Relaxed structures: TaNbWSe4S2

Sheets with different numbers of layers were taken from layered TaNbWSe4S2, stacked as in the bulk. Each sheet stands free in vacuum, and its atoms and in-plane lattice relaxed.

A sheet of TaNbWSe4S2 (Cm), 1 layer, relaxed in PBE+D3(BJ):
9
Lattice="8.8412 -0.0012 0 -0.6318 3.2834 0 0 0 16.4785" pbc="T T F"
Se 6.222 2.9 6.476
Se 0.68 1.833 6.574
S 3.837 0.738 6.744
W 5.713 1.099 8.241
Nb 8.058 3.253 8.212
Ta 2.622 2.207 8.261
S 6.261 2.907 9.777
Se 0.631 1.824 9.884
Se 3.867 0.744 9.995

A sheet of TaNbWSe4S2 (Cm), 2 layers, relaxed in PBE+D3(BJ):
18
Lattice="8.8297 -0.0009 0 -0.6309 3.2786 0 0 0 22.6828" pbc="T T F"
Se 6.217 2.896 6.469
Se 0.674 1.83 6.56
S 3.837 0.738 6.724
W 5.71 1.099 8.235
Ta 2.612 2.203 8.242
Nb 8.05 3.249 8.209
S 6.255 2.904 9.772
Se 0.627 1.821 9.873
Se 3.859 0.743 9.967
Se 2.548 2.19 12.712
Se 5.84 1.124 12.792
S 0.162 0.031 12.95
Nb 4.385 2.544 14.427
W 2.032 0.391 14.458
Ta 7.783 1.498 14.469
S 2.585 2.198 15.999
Se 5.794 1.115 16.102
Se 0.188 0.036 16.212
